Trigonal Y2InAlS6 from first principles

This crystal was built from Y2ScAlS6 (R3) by replacing Sc by In.

How was it computed?
We optimised the atoms and lattice with plane-wave r2SCAN in our DFT code, keeping the symmetry. For comparison we relaxed it with the hybrid HSE06 (VASP) and PBEsol (our DFT code).

Computing times, on virtual CPUs of a shared AMD EPYC server
Method | k-points | One run
r2SCAN (our DFT code) | 5×5×5 | 63 s on 1 CPU
PBEsol (our DFT code) | 5×5×5 | 29 s on 1 CPU
TM (VASP) | 5×5×5 | not given
DD-r2SCANH (VASP) | 3×3×3 | not given
HSE06 (VASP) | 3×3×3 | not given
One run is the wall time to compute the 10-atom cell from scratch, at fixed geometry with those k-points, plus any analysis of its bands, orbitals and charges, which differs between methods. One run of DD-r2SCANH (VASP) leaves out the run for its permittivity. Semilocal runs correct the energies, forces and stresses of HSE06 (VASP) for a coarse k-mesh, and a single run's time leaves them out.

The formation energy's elemental references include the S8 molecule. The HSE06 k-mesh is coarse, which can put its gap about 0.05 eV off.

Where are the atoms?
The crystal is trigonal (R3). Its primitive cell in extended XYZ format, in Å:
10
Lattice="3.3293 1.9222 5.8274 -3.3293 1.9222 5.8274 0 -3.8444 5.8274" pbc="T T T"
Al 0 0 5.136
S -1.257 2.182 9.775
S 2.518 -0.002 9.775
S -1.261 -2.18 9.775
S 1.075 -1.594 6.78
S -1.918 -0.134 6.78
S 0.843 1.729 6.78
In 0 0 13.767
Y 0 0 17.397
Y 0 0 8.764

Y has 6 S at 2.70 to 2.76 Å; Al has 6 S at 2.40 to 2.53 Å; In has 6 S at 2.56 to 2.78 Å.

What is known of its stability?
At 0 K, r2SCAN finds no imaginary vibration at the zone centre.

What does the calculation predict?
Property | Method and value
Band gap (eV) | r2SCAN gives 2.41, HSE06 gives 2.92, PBEsol gives 2.09
Formation energy (eV/atom) | r2SCAN gives −1.653, HSE06 gives −1.542, PBEsol gives −1.434
Volume per atom (Å³) | r2SCAN gives 22.38, HSE06 gives 22.18, PBEsol gives 21.85
Mean static permittivity | r2SCAN gives 18.0, PBEsol gives 18.6
Bulk modulus (GPa) | PBEsol gives 75
Harmonic-mean electron mass (m_e) | r2SCAN gives 0.794, HSE06 gives 0.672

In r2SCAN the gap is direct; the valence edge is mainly S p; the conduction edge is mainly S p and In s.